Relaxed structures: CrFe3

In CrFe3, every Cr atom was replaced by V or Mo. Each began in the structure of CrFe3, and the atoms and the lattice relaxed within its symmetry.

CrFe3 (Pm-3n), spin-polarized, relaxed in r2SCAN (our DFT code) (doubtful):
{"group": "Pm-3n", "cell": {"a": 4.598}, "sites": [["Cr", "2a", 0, 0, 0], ["Fe", "6c", 0, 0.5, 0.25]]}

CrFe3 (Pm-3n), spin-polarized, relaxed in PBEsol (our DFT code) (doubtful):
{"group": "Pm-3n", "cell": {"a": 4.456}, "sites": [["Cr", "2a", 0, 0, 0], ["Fe", "6c", 0, 0.5, 0.25]]}

CrFe3 (Pm-3n), spin-polarized, relaxed in LAK (VASP) (doubtful):
{"group": "Pm-3n", "cell": {"a": 4.718}, "sites": [["Cr", "2a", 0, 0, 0], ["Fe", "6c", 0, 0.5, 0.25]]}

CrFe3 (Pm-3n), spin-polarized, relaxed in MS-B86bl (VASP) (doubtful):
{"group": "Pm-3n", "cell": {"a": 4.557}, "sites": [["Cr", "2a", 0, 0, 0], ["Fe", "6c", 0, 0.5, 0.25]]}

VFe3 (Pm-3n), spin-polarized, relaxed in PBEsol (our DFT code) (doubtful):
{"group": "Pm-3n", "cell": {"a": 4.499}, "sites": [["Fe", "6c", 0, 0.5, 0.25], ["V", "2a", 0, 0, 0]]}

VFe3 (Pm-3n), spin-polarized, relaxed in LAK (VASP) (doubtful):
{"group": "Pm-3n", "cell": {"a": 4.734}, "sites": [["Fe", "6c", 0, 0.5, 0.25], ["V", "2a", 0, 0, 0]]}

VFe3 (Pm-3n), spin-polarized, relaxed in MS-B86bl (VASP) (doubtful):
{"group": "Pm-3n", "cell": {"a": 4.582}, "sites": [["Fe", "6c", 0, 0.5, 0.25], ["V", "2a", 0, 0, 0]]}

Fe3Mo (Pm-3n), spin-polarized, relaxed in r2SCAN (our DFT code) (doubtful):
{"group": "Pm-3n", "cell": {"a": 4.662}, "sites": [["Fe", "6c", 0, 0.5, 0.25], ["Mo", "2a", 0, 0, 0]]}

Fe3Mo (Pm-3n), spin-polarized, relaxed in PBEsol (our DFT code):
{"group": "Pm-3n", "cell": {"a": 4.592}, "sites": [["Fe", "6c", 0, 0.5, 0.25], ["Mo", "2a", 0, 0, 0]]}

Fe3Mo (Pm-3n), spin-polarized, relaxed in LAK (VASP) (doubtful):
{"group": "Pm-3n", "cell": {"a": 4.781}, "sites": [["Fe", "6c", 0, 0.5, 0.25], ["Mo", "2a", 0, 0, 0]]}

Fe3Mo (Pm-3n), spin-polarized, relaxed in MS-B86bl (VASP) (doubtful):
{"group": "Pm-3n", "cell": {"a": 4.641}, "sites": [["Fe", "6c", 0, 0.5, 0.25], ["Mo", "2a", 0, 0, 0]]}

Fe3Mo (Pm-3n), held on the lattice of CrFe3, spin-polarized, relaxed in r2SCAN (our DFT code) (doubtful):
{"group": "Pm-3n", "cell": {"a": 4.598}, "sites": [["Fe", "6c", 0, 0.5, 0.25], ["Mo", "2a", 0, 0, 0]]}

Fe3Mo (Pm-3n), held on the lattice of CrFe3, spin-polarized, relaxed in PBEsol (our DFT code):
{"group": "Pm-3n", "cell": {"a": 4.456}, "sites": [["Fe", "6c", 0, 0.5, 0.25], ["Mo", "2a", 0, 0, 0]]}

Fe3Mo (Pm-3n), held on the lattice of CrFe3, spin-polarized, relaxed in LAK (VASP) (doubtful):
{"group": "Pm-3n", "cell": {"a": 4.727}, "sites": [["Fe", "6c", 0, 0.5, 0.25], ["Mo", "2a", 0, 0, 0]]}

Fe3Mo (Pm-3n), held on the lattice of CrFe3, spin-polarized, relaxed in MS-B86bl (VASP) (doubtful):
{"group": "Pm-3n", "cell": {"a": 4.557}, "sites": [["Fe", "6c", 0, 0.5, 0.25], ["Mo", "2a", 0, 0, 0]]}
